Crystal record: In3Al2BP6 (P3m1)

The starting structure is that of AlP (F-43m), with 1/2 of the Al replaced by In and 1/6 of the Al replaced by B in one ordered arrangement.

Method
The geometry is from r2SCAN (VASP, 520 eV cutoff) under symmetry constraints. Values from the hybrid HSE06 (VASP) and PBEsol (GPAW) follow a separate relaxation.

Computing times, on virtual CPUs of a shared Intel Xeon server
Method | k-points | One run
r2SCAN (VASP) | 8×8×2 | not given
r2SCAN (GPAW) | 8×8×2 | 8 min on 8 CPUs
PBEsol (GPAW) | 8×8×2 | 2.7 min on 2 CPUs
r2SCAN+D3(BJ) (VASP) | 8×8×2 | not given
OFR2 (VASP) | 8×8×2 | not given
r2SCAN0 (VASP) | 4×4×1 | not given
HSE06 (VASP) | 4×4×1 | not given
One run is the wall time to compute the 12-atom cell from scratch, at fixed geometry with those k-points, plus any analysis of its bands, orbitals and charges, which differs between methods. Semilocal runs correct the energies, forces and stresses of HSE06 (VASP) for a coarse k-mesh, and a single run's time leaves them out.

A machine-learned potential finds that this structure, once disturbed, distorts and gains at least 51 meV per atom. The formation energy's elemental references include orthorhombic P. The HSE06 k-mesh is coarse, which can put its gap about 0.1 eV off. A review of the runs doubts the band gap from r2SCAN (VASP), r2SCAN+D3(BJ) (VASP), r2SCAN0 (VASP) and HSE06 (VASP), as a threshold in the analysis may have set a very small gap to zero, or decided whether a gap counts as direct.

Structure
The crystal is trigonal (P3m1). Its primitive cell in extended XYZ format, in Å:
12
Lattice="3.9262 0 0 -1.9631 3.4002 0 0 0 19.4228" pbc="T T T"
B 0 2.267 12.759
Al 0 2.267 3.377
Al 1.963 1.133 6.511
P 0 2.267 1.036
P 1.963 1.133 4.149
P 0 0 7.276
P 0 2.267 10.821
P 1.963 1.133 13.366
P 0 0 16.925
In 0 0 0.022
In 0 0 9.814
In 1.963 1.133 15.912

Properties
Method | Band gap (eV) | Formation energy (eV/atom) | Volume per atom (Å³) | Harmonic-mean electron mass (m_e)
r2SCAN | 0.09 | −0.290 | 21.61 | n/a
HSE06 | 0.59 | −0.252 | 21.51 | 0.182
PBEsol | 0.00 | −0.165 | 21.36 | n/a

The r2SCAN gap is so narrow that the bands may be crossed or inverted. r2SCAN0 typically makes a semiconductor's gap 0.7 eV too wide. The hybrid r2SCAN0 in the program VASP disagrees on the band gap, giving 1.40 eV.

Stability
At 0 K, the machine-learned potential MACE-MPA-0 finds it unstable, with imaginary vibration in a supercell of 48 atoms (down to 148i cm⁻¹).